Relaxed structures: HfSiO4

The amount of Na in HfSiO4 was varied, by putting it in place of one Hf atom in cells of 36 and 24 atoms. In each cell the atoms and the lattice relaxed.

Na substituting for Hf in HfSiO4 (I41/amd), 16.7% Na, spin-polarized, relaxed in r2SCAN (VASP):
{"group": "I-4m2", "cell": {"a": 6.573, "c": 18.206}, "sites": [["Hf", "2c", 0, 0.5, 0.25], ["Hf", "4e", 0, 0, 0.1668], ["Hf", "4f", 0, 0.5, 0.5859], ["Na", "2b", 0, 0, 0.5], ["O", "8i", 0, 0.1832, 0.9388], ["O", "8i", 0, 0.1853, 0.2719], ["O", "8i", 0, 0.1958, 0.6151], ["O", "8i", 0, 0.313, 0.8087], ["O", "8i", 0, 0.3151, 0.1459], ["O", "8i", 0, 0.3355, 0.4783], ["Si", "2a", 0, 0, 0], ["Si", "2d", 0, 0.5, 0.75], ["Si", "4e", 0, 0, 0.332], ["Si", "4f", 0, 0.5, 0.088]]}

Na substituting for Hf in HfSiO4 (I41/amd), 16.7% Na, spin-polarized, relaxed in PBEsol (VASP):
{"group": "I-4m2", "cell": {"a": 6.582, "c": 18.178}, "sites": [["Hf", "2b", 0, 0, 0.5], ["Hf", "4e", 0, 0, 0.164], ["Hf", "4f", 0, 0.5, 0.083], ["Na", "2d", 0, 0.5, 0.75], ["O", "8i", 0, 0.1652, 0.7289], ["O", "8i", 0, 0.1851, 0.3964], ["O", "8i", 0, 0.1874, 0.0591], ["O", "8i", 0, 0.3028, 0.865], ["O", "8i", 0, 0.3146, 0.5213], ["O", "8i", 0, 0.3167, 0.1882], ["Si", "2a", 0, 0, 0], ["Si", "2c", 0, 0.5, 0.25], ["Si", "4e", 0, 0, 0.3377], ["Si", "4f", 0, 0.5, 0.5822]]}

Na substituting for Hf in HfSiO4 (I41/amd), 25% Na, spin-polarized, relaxed in r2SCAN (VASP):
{"group": "P-4m2", "cell": {"a": 6.591, "c": 6.115}, "sites": [["Hf", "1a", 0, 0, 0], ["Hf", "2g", 0, 0.5, 0.2497], ["Na", "1c", 0.5, 0.5, 0.5], ["O", "4j", 0, 0.1835, 0.3194], ["O", "4j", 0, 0.3123, 0.9367], ["O", "4k", 0.1644, 0.5, 0.571], ["O", "4k", 0.3033, 0.5, 0.1594], ["Si", "1b", 0.5, 0.5, 0], ["Si", "1d", 0, 0, 0.5], ["Si", "2g", 0, 0.5, 0.7684]]}

Na substituting for Hf in HfSiO4 (I41/amd), 25% Na, spin-polarized, relaxed in PBEsol (VASP):
{"group": "P-4m2", "cell": {"a": 6.604, "c": 6.09}, "sites": [["Hf", "1a", 0, 0, 0], ["Hf", "2g", 0, 0.5, 0.2507], ["Na", "1c", 0.5, 0.5, 0.5], ["O", "4j", 0, 0.1835, 0.3174], ["O", "4j", 0, 0.3124, 0.9379], ["O", "4k", 0.1673, 0.5, 0.5696], ["O", "4k", 0.302, 0.5, 0.1597], ["Si", "1b", 0.5, 0.5, 0], ["Si", "1d", 0, 0, 0.5], ["Si", "2g", 0, 0.5, 0.7659]]}
